Monoclinic Li6NiV2F18 from first principles

The starting structure is that of Li2VF6 (C2/m), with the V on one of its sites replaced by Ni.

Method
VASP relaxed the atoms and the lattice in PBE+U, with PBE PAW potentials (Li_sv, F, V_pv, Ni_pv), a 520 eV cutoff, Gaussian smearing of 0.05 eV, U = 3.25 eV on V d, U = 6.2 eV on Ni d and 3×3×5 k-points along the computed cell's own vectors. r2SCAN was run once at that geometry, with no U, from the same starting spins. The spins are collinear and spin–orbit coupling is left out, so no moment has an orbital part. An atom's moment is the part within a sphere round it, so the atoms' moments needn't add up to the cell's. In a test, such moments on V to Ni lay typically 0.2 to 0.4 μB from measured ordered moments.

Computing times, on virtual CPUs of a shared Intel Xeon server
Method | k-points | Work | Runs | Total CPU time
PBE+U (VASP) | 3×3×5 | 1 cell of 27 atoms, relaxed | 22 | 21 h
r2SCAN (VASP) | 3×3×5 | 1 cell of 27 atoms, fixed geometry | 1 | 13 h
A total includes any relaxation, mostly from another method's geometry, and further runs for band edges, spin states, other properties or references, whose cells and meshes can differ.

The PBE+U formation energy is against the pure elements, each relaxed by the same method but with no U on V or Ni. It includes the fitted corrections of Wang et al. (2021) that the Materials Project uses: −0.462 eV for each F, −1.700 eV for each V and −2.541 eV for each Ni. In a test on known compounds, such values lay typically 0.05 eV per atom from measured enthalpies, and over 0.18 in one case of ten. It doesn't show whether the crystal is stable against other compounds.

Structure
The crystal is monoclinic (C2/m). Its 27-atom cell in JSON:
{"lattice_angstrom": [[7.7551, -4.4771, 0.0453], [7.7551, 4.4771, 0.0453], [-0.0034, 0.0, 4.6071]], "species": ["Li", "Li", "Li", "Li", "Li", "Li", "F", "F", "F", "F", "F", "F", "F", "F", "F", "F", "F", "F", "F", "F", "F", "F", "F", "F", "V", "V", "Ni"], "fractional": [[0.684, 0.9951, 0.9678], [0.316, 0.0049, 0.0322], [0.0049, 0.316, 0.0322], [0.6826, 0.3174, 0.0], [0.9951, 0.684, 0.9678], [0.3174, 0.6826, 0.0], [0.7652, 0.1204, 0.7933], [0.4321, 0.1408, 0.7809], [0.5242, 0.2398, 0.3209], [0.1215, 0.1215, 0.8167], [0.2386, 0.2386, 0.3235], [0.431, 0.431, 0.7803], [0.8796, 0.2348, 0.2067], [0.2398, 0.5242, 0.3209], [0.1408, 0.4321, 0.7809], [0.8592, 0.5679, 0.2191], [0.7602, 0.4758, 0.6791], [0.1204, 0.7652, 0.7933], [0.569, 0.569, 0.2197], [0.8785, 0.8785, 0.1833], [0.7614, 0.7614, 0.6765], [0.4758, 0.7602, 0.6791], [0.5679, 0.8592, 0.2191], [0.2348, 0.8796, 0.2067], [0.3348, 0.3348, 0.5468], [0.6652, 0.6652, 0.4532], [0.0, 0.0, 0.0]]}

Spin moments in μB, in the same order of atoms:
PBE+U: 0.00 0.00 0.00 0.00 0.00 0.00 0.01 0.00 0.00 0.01 0.00 0.00 0.01 0.00 0.00 0.00 0.00 0.01 0.00 0.01 0.00 0.00 0.00 0.01 0.06 0.06 1.82
r2SCAN: 0.00 0.00 0.00 0.00 0.00 0.00 0.07 −0.01 −0.01 0.07 0.00 0.00 0.07 −0.01 −0.01 −0.01 −0.01 0.07 0.00 0.07 0.00 −0.01 −0.01 0.07 0.24 0.24 1.96

Results
Property | Method and value
Net spin moment of the 27-atom cell | PBE+U gives 2.00 μB, r2SCAN gives 2.83 μB
Formation energy | PBE+U gives −2.878 eV/atom
Volume | PBE+U gives 11.85 Å³ per atom

In PBE+U the state given has parallel spins, and a gap at the computed k-points. Its spins started with sizes of 3 μB on V and 3 μB on Ni. The crystal was relaxed from a start with parallel spins. No other order was tried, so the true one is left open. The relaxation kept the symmetry of the atoms and their starting spins. Any distortions of under 0.02 Å were then averaged out. r2SCAN reached another spin state than PBE+U did.